Relaxed structures: SnGeO4

Biaxial strain was applied to SnGeO4 in the (0001) plane. Positive strain is tensile. The atoms and the rest of the lattice relaxed, so that the only stress is the imposed one.

SnGeO4 (P-3m1), relaxed in rVV10 (VASP):
{"group": "P-3m1", "cell": {"a": 3.114, "c": 8.991}, "sites": [["Ge", "1a", 0, 0, 0], ["O", "2d", "1/3", "2/3", 0.3796], ["O", "2d", "1/3", "2/3", 0.8973], ["Sn", "1b", 0, 0, 0.5]]}

SnGeO4 (P-3m1), -2% biaxial strain in the (0001) plane, relaxed in rVV10 (VASP):
{"group": "P-3m1", "cell": {"a": 3.051, "c": 9.139}, "sites": [["Ge", "1a", 0, 0, 0], ["O", "2d", "1/3", "2/3", 0.3783], ["O", "2d", "1/3", "2/3", 0.8969], ["Sn", "1b", 0, 0, 0.5]]}

SnGeO4 (P-3m1), -1% biaxial strain in the (0001) plane, relaxed in rVV10 (VASP):
{"group": "P-3m1", "cell": {"a": 3.082, "c": 9.065}, "sites": [["Ge", "1a", 0, 0, 0], ["O", "2d", "1/3", "2/3", 0.379], ["O", "2d", "1/3", "2/3", 0.8971], ["Sn", "1b", 0, 0, 0.5]]}

SnGeO4 (P-3m1), +1% biaxial strain in the (0001) plane, relaxed in rVV10 (VASP) (doubtful):
{"group": "P-3m1", "cell": {"a": 3.145, "c": 8.917}, "sites": [["Ge", "1a", 0, 0, 0], ["O", "2d", "1/3", "2/3", 0.3803], ["O", "2d", "1/3", "2/3", 0.8975], ["Sn", "1b", 0, 0, 0.5]]}

SnGeO4 (P-3m1), +2% biaxial strain in the (0001) plane, relaxed in rVV10 (VASP) (doubtful):
{"group": "P-3m1", "cell": {"a": 3.176, "c": 8.842}, "sites": [["Ge", "1a", 0, 0, 0], ["O", "2d", "1/3", "2/3", 0.3809], ["O", "2d", "1/3", "2/3", 0.8977], ["Sn", "1b", 0, 0, 0.5]]}

SnGeO4 (P-3m1), +2% biaxial strain in the (0001) plane, other dimensions held, relaxed in rVV10 (VASP):
{"group": "P-3m1", "cell": {"a": 3.176, "c": 8.991}, "sites": [["Ge", "1a", 0, 0, 0], ["O", "2d", "1/3", "2/3", 0.3827], ["O", "2d", "1/3", "2/3", 0.8992], ["Sn", "1b", 0, 0, 0.5]]}
